Orthorhombic ScSO from first principles

ScSO was modelled from LaSO (Cmce) by replacing La by Sc.

Method
r2SCAN: meta-GGA DFT (our DFT code), gave the structure
HSE06: hybrid DFT (our DFT code), at the r2SCAN geometry
PBEsol: plane-wave DFT (our DFT code), relaxed for itself

Computing times, on virtual CPUs of a shared AMD EPYC server
Method | k-points | One run
r2SCAN (our DFT code) | 5×5×5 | 39 s on 1 CPU
PBEsol (our DFT code) | 5×5×5 | 25 s on 1 CPU
r2SCAN+rVV10 (our DFT code) | 5×5×5 | 16 s on 1 CPU
MGGAC (VASP) | 5×5×5 | not given
HISS (our DFT code) | 3×3×3 | 48 s on 1 CPU
HSE06 (our DFT code) | 3×3×3 | 48 s on 1 CPU
One run is the wall time to compute the 12-atom cell from scratch, at fixed geometry with those k-points, plus any analysis of its bands, orbitals and charges, which differs between methods.

The formation energy's elemental references include the S8 molecule.

Structure
The crystal is orthorhombic (Cmce). Its primitive cell in POSCAR format:
ScSO
1.0
5.8202 -2.6996 0
5.8202 2.6996 0
0 0 5.3719
O S Sc
4 4 4
Direct
0.0147 0.4853 0.25
0.9853 0.5147 0.75
0.4853 0.0147 0.75
0.5147 0.9853 0.25
0.8657 0.1343 0.6366
0.1343 0.8657 0.3634
0.6343 0.3657 0.1366
0.3657 0.6343 0.8634
0.168 0.168 0
0.832 0.832 0
0.332 0.332 0.5
0.668 0.668 0.5

Sc has 4 O at 2.08 to 2.18 Å.

Properties
Property | r2SCAN | HSE06 | PBEsol
Band gap (eV) | 0.99 | 1.59 | 0.57
Formation energy (eV/atom) | −2.697 | n/a | −2.544
Volume per atom (Å³) | 14.07 | n/a | 13.71
Bulk modulus (GPa) | n/a | n/a | 126
Harmonic-mean hole mass (m_e) | 0.47 | n/a | 0.45
Shear modulus (GPa) | n/a | n/a | 55

In r2SCAN the gap is indirect; the valence edge is mainly S p; the conduction edge is mainly Sc d and S p. The hybrid HISS in our DFT code disagrees on the band gap, giving 2.06 eV.

Stability
At 0 K, PBEsol finds it unstable, with imaginary vibration at the zone centre (down to 80i cm⁻¹), though PBEsol in the program VASP finds no imaginary vibration at the zone centre.